V5Pb (Cmmm)

V5Pb was modelled from V5Sn (Cmmm) by replacing Sn by Pb.

Our DFT code relaxed the cell in r2SCAN, with our DFT code's soft PAW datasets, plane waves to 500 eV, Gaussian smearing of 0.1 eV. A copy was also relaxed with the hybrid HSE06 (our DFT code), PBEsol (our DFT code) and the machine-learned potential PET-OMat-S.

Computing times, on virtual CPUs of a shared Intel Xeon server
Method | k-points | One run
r2SCAN (our DFT code) | 9×9×12 | 86 s on 4 CPUs
PBEsol (our DFT code) | 9×9×12 | 3.2 min on 1 CPU
SCAN+rVV10 (VASP) | 9×9×12 | not given
r2SCAN+SOC (our DFT code) | 9×9×12 | 4.2 min on 2 CPUs
HSE06 (our DFT code) | 7×7×10 | 2.2 min on 6 CPUs
PET-OMat-S | n/a | under 1 s on 1 CPU
One run is the wall time to compute the 6-atom cell from scratch, at fixed geometry with those k-points, plus any analysis of its bands, orbitals and charges, which differs between methods.

HSE06 tends to make a metal's bands too wide and its moments too large, so a GGA is often nearer to measurement. The density of states is a broadened average over interpolated bands, and can be 20% or more from the value at the Fermi level itself.

{"space_group": "Cmmm (No. 65)", "abc_angstrom": [4.404, 12.514, 3.232], "angles": [90, 90, 90], "sites": [["V", "2a", 0, 0, 0], ["V", "4i", 0, 0.3149, 0], ["V", "4j", 0, 0.1637, 0.5], ["Pb", "2c", 0, 0.5, 0.5]]}

Formation energy (eV/atom): r2SCAN gives 0.122, HSE06 gives 0.067, PBEsol gives 0.148, PET-OMat-S gives 0.173
Volume per atom (Å³): r2SCAN gives 14.84, HSE06 gives 14.61, PBEsol gives 14.53, PET-OMat-S gives 15.13
Bulk modulus (GPa): PBEsol gives 173, PET-OMat-S gives 150
Density of states at E_F (states/eV per atom): r2SCAN gives 0.86, HSE06 gives 0.54, PBEsol gives 0.92
Shear modulus (GPa): PBEsol gives 72, PET-OMat-S gives 65
Debye temperature from elasticity (K): PBEsol gives 391, PET-OMat-S gives 372
Highest phonon at Γ (cm⁻¹): r2SCAN gives 320, HSE06 gives 326, PBEsol gives 321, PET-OMat-S gives 305

It has no band gap in r2SCAN, and the states at the Fermi level are mainly V d. It has none in HSE06 either.

At 0 K, r2SCAN finds no imaginary vibration at the zone centre. In r2SCAN it is unstable against its elements.